Computed properties of AgGaSeS (Pmm2)

This crystal was built from AgGaSe2 (P-4m2) by making a 1 + 1 superlattice of Se and S (001) planes.

We optimised the atoms and lattice with plane-wave HSE06 in our DFT code, keeping the symmetry. For comparison we relaxed it with r2SCAN (our DFT code), the machine-learned potential SevenNet-0+D3(BJ) and TPSS (VASP).

Computing times, on virtual CPUs of a shared Intel Xeon server
Method | k-points | One run
HSE06 (our DFT code) | 7×7×5 | 2.7 min on 2 CPUs
r2SCAN (our DFT code) | 7×7×5 | 57 s on 1 CPU
TPSS (VASP) | 7×7×5 | not given
B3LYP (VASP) | 4×4×3 | not given
SevenNet-0+D3(BJ) | n/a | under 1 s on 1 CPU
One run is the wall time to compute the 4-atom cell from scratch, at fixed geometry with those k-points, plus any analysis of its bands, orbitals and charges, which differs between methods.

The formation energy's elemental references include the S8 molecule.

Orthorhombic, Pmm2 (No. 25), with a = 3.803 Å, b = 3.927 Å, c = 6.250 Å
Ga 1d (1/2, 1/2, 0.490)
S 1b (0, 1/2, 0.277)
Se 1c (1/2, 0, 0.717)
Ag 1a (0, 0, 0.017)

Ga has 2 S at 2.32 and 2 Se at 2.42 Å; Ag has 2 S at 2.55 and 2 Se at 2.67 Å.

Property | HSE06 | r2SCAN | SevenNet-0+D3(BJ) | TPSS
Band gap (eV) | 1.09 | 0.54 | n/a | 0.19
Formation energy (eV/atom) | −0.572 | −0.557 | −0.481 | −0.410
Volume per atom (Å³) | 23.33 | 23.08 | 22.78 | 23.61
Bulk modulus (GPa) | 60 | 63 | 58 | n/a
Harmonic-mean electron mass (m_e) | n/a | 0.116 | n/a | n/a
Shear modulus (GPa) | 22 | 20 | 13 | n/a
Debye temperature from elasticity (K) | 240 | 230 | 189 | n/a

The hybrid B3LYP in the program VASP disagrees on the band gap, giving 1.41 eV. The cohesive energies that follow leave out zero-point motion and spin-orbit coupling. Auxiliary-field quantum Monte Carlo (AFQMC, in our DFT code with VASP) gives a cohesive energy of 3.41 ± 0.11 eV/atom at the HSE06 geometry, while PBEsol gives 3.55, r2SCAN gives 3.34, Hartree-Fock gives 1.93 and the RPA on Hartree-Fock's orbitals gives 3.05.

At 0 K, PBEsol in our DFT code finds no imaginary vibration at the zone centre.